Relaxed structures: K2NaTiOF5

In K2NaTiOF5, a fraction x of the K atoms was replaced by Rb. Every composition used one cell of 10 atoms with 2 of these sites, and the atoms and the lattice relaxed.

K2NaTiOF5 (I4mm), relaxed in r2SCAN (our DFT code):
{"group": "I4mm", "cell": {"a": 5.855, "c": 8.356}, "sites": [["F", "2a", 0, 0, 0.5153], ["F", "8c", 0.2317, 0.2317, 0.7409], ["K", "4b", 0, 0.5, 0.0046], ["Na", "2a", 0, 0, 0.2481], ["O", "2a", 0, 0, 0.9698], ["Ti", "2a", 0, 0, 0.7669]]}

K2NaTiOF5 (I4mm), relaxed in r2SCAN+D3(BJ) (our DFT code):
{"group": "I4mm", "cell": {"a": 5.821, "c": 8.305}, "sites": [["F", "2a", 0, 0, 0.5147], ["F", "8c", 0.2325, 0.2325, 0.741], ["K", "4b", 0, 0.5, 0.004], ["Na", "2a", 0, 0, 0.2481], ["O", "2a", 0, 0, 0.971], ["Ti", "2a", 0, 0, 0.767]]}

K2NaTiOF5 (I4mm), relaxed in AM05 (SIESTA):
{"group": "I4mm", "cell": {"a": 5.945, "c": 8.479}, "sites": [["F", "2a", 0, 0, 0.517], ["F", "8c", 0.2291, 0.2291, 0.7406], ["K", "4b", 0, 0.5, 0.0057], ["Na", "2a", 0, 0, 0.2485], ["O", "2a", 0, 0, 0.9672], ["Ti", "2a", 0, 0, 0.7661]]}

RbKNaTiOF5 (Imm2), relaxed in PBEsol (our DFT code):
{"group": "Imm2", "cell": {"a": 5.921, "b": 5.928, "c": 8.444}, "sites": [["F", "2a", 0, 0, 0.4831], ["F", "8e", 0.2285, 0.2301, 0.2586], ["K", "2b", 0, 0.5, 0.493], ["Na", "2a", 0, 0, 0.7521], ["O", "2a", 0, 0, 0.0322], ["Rb", "2b", 0, 0.5, 0.9988], ["Ti", "2a", 0, 0, 0.2335]]}

RbKNaTiOF5 (Imm2), relaxed in r2SCAN+D3(BJ) (our DFT code):
{"group": "Imm2", "cell": {"a": 5.875, "b": 5.895, "c": 8.374}, "sites": [["F", "2a", 0, 0, 0.4841], ["F", "8e", 0.2304, 0.2314, 0.2581], ["K", "2b", 0, 0.5, 0.4953], ["Na", "2a", 0, 0, 0.7519], ["O", "2a", 0, 0, 0.0307], ["Rb", "2b", 0, 0.5, 0.9998], ["Ti", "2a", 0, 0, 0.233]]}

RbKNaTiOF5 (Imm2), relaxed in AM05 (SIESTA):
{"group": "Imm2", "cell": {"a": 6.004, "b": 6.004, "c": 8.547}, "sites": [["F", "2a", 0, 0, 0.5183], ["F", "8e", 0.2285, 0.2265, 0.7416], ["K", "2b", 0, 0.5, 0.0068], ["Na", "2a", 0, 0, 0.2483], ["O", "2a", 0, 0, 0.9657], ["Rb", "2b", 0, 0.5, 0.501], ["Ti", "2a", 0, 0, 0.7662]]}

Rb2NaTiOF5 (I4mm), relaxed in PBEsol (our DFT code):
{"group": "I4mm", "cell": {"a": 5.978, "c": 8.495}, "sites": [["F", "2a", 0, 0, 0.518], ["F", "8c", 0.2279, 0.2279, 0.7425], ["Na", "2a", 0, 0, 0.2478], ["O", "2a", 0, 0, 0.9668], ["Rb", "4b", 0, 0.5, 0.0016], ["Ti", "2a", 0, 0, 0.7667]]}

Rb2NaTiOF5 (I4mm), relaxed in r2SCAN+D3(BJ) (our DFT code):
{"group": "I4mm", "cell": {"a": 5.945, "c": 8.433}, "sites": [["F", "2a", 0, 0, 0.5171], ["F", "8c", 0.2294, 0.2294, 0.7428], ["Na", "2a", 0, 0, 0.2479], ["O", "2a", 0, 0, 0.9679], ["Rb", "4b", 0, 0.5, 0.0007], ["Ti", "2a", 0, 0, 0.767]]}

Rb2NaTiOF5 (I4mm), relaxed in AM05 (SIESTA):
{"group": "I4mm", "cell": {"a": 6.064, "c": 8.601}, "sites": [["F", "2a", 0, 0, 0.5194], ["F", "8c", 0.2259, 0.2259, 0.7424], ["Na", "2a", 0, 0, 0.2487], ["O", "2a", 0, 0, 0.9645], ["Rb", "4b", 0, 0.5, 0.002], ["Ti", "2a", 0, 0, 0.7663]]}
